Computed properties of VRe8 (I4/mmm)

This crystal was modelled from VMo8 (I4/mmm) by replacing Mo by Re.

How was it computed?
We optimised the atoms and lattice with plane-wave r2SCAN in our DFT code, keeping the symmetry. For comparison we relaxed it with the hybrid HSE06 (our DFT code), PBEsol (our DFT code) and the machine-learned potential PET-OMAD-S.

Computing times, on virtual CPUs of a shared AMD EPYC server
Method | k-points | One run
r2SCAN (our DFT code) | 10×10×10 | 81 s on 1 CPU
PBEsol (our DFT code) | 10×10×10 | 62 s on 1 CPU
mBEEF (VASP) | 10×10×10 | not given
r2SCAN+SOC (our DFT code) | 10×10×10 | 2.2 min on 2 CPUs
HSE06 (our DFT code) | 10×10×10 | 58 s on 16 CPUs
HSE03 (our DFT code) | 10×10×10 | 44 s on 16 CPUs
PET-OMAD-S | n/a | under 1 s on 1 CPU
PBEsol+DMFT (w2dynamics) | 12×12×12 | not given
One run is the wall time to compute the 9-atom cell from scratch, at fixed geometry with those k-points, plus any analysis of its bands, orbitals and charges, which differs between methods. DMFT's k-points and times are for primitive cells, which can have fewer atoms, and one run covers its bands and all the iterations of its loop.

A machine-learned potential finds that this structure, once disturbed, distorts and gains at least 115 meV per atom. HSE06 tends to make a metal's bands too wide and its moments too large, so a GGA is often nearer to measurement. The density of states is a broadened average over interpolated bands, and can be 20% or more from the value at the Fermi level itself.

What does the calculation predict?
Property | r2SCAN | HSE06 | PBEsol | PET-OMAD-S
Formation energy (eV/atom) | 0.096 | 0.064 | 0.159 | 0.159
Volume per atom (Å³) | 14.62 | 14.46 | 14.45 | 14.47
Density of states at E_F (states/eV per atom) | 0.88 | 0.69 | 0.96 | n/a
Highest phonon at Γ (cm⁻¹) | n/a | n/a | 242 | 244

It has no band gap in r2SCAN, and the states at the Fermi level are mainly Re d. It has none in HSE06 or HSE03 either. Local-orbital vdW-DF2 in the program SIESTA disagrees on the volume per atom, giving 15.71 Å³. Dynamical mean-field theory (PBEsol+DMFT in w2dynamics; U = 4.9 eV and J = 0.64 eV on V d) describes the paramagnet at 600 K. Such results depend on U and J. The paramagnet is a Fermi liquid. It has a mass enhancement of 1.0 and no large unscreened d moment.

What is known of its stability?
At 0 K, r2SCAN finds it unstable against strain. In r2SCAN it is unstable against its elements.

Where are the atoms?
The crystal is tetragonal (I4/mmm). Its primitive cell in extended XYZ format, in Å:
9
Lattice="0 0 -3.0652 4.6326 -4.6326 -1.5326 -4.6326 -4.6326 1.5326" pbc="T T T"
V 0 0 0
Re -1.504 -1.504 -1.533
Re -3.129 -3.129 0
Re 1.504 -1.504 -1.533
Re 3.129 -3.129 -3.065
Re -1.547 -4.633 -1.533
Re 1.547 -4.633 -1.533
Re 0 -6.18 0
Re 0 -3.085 0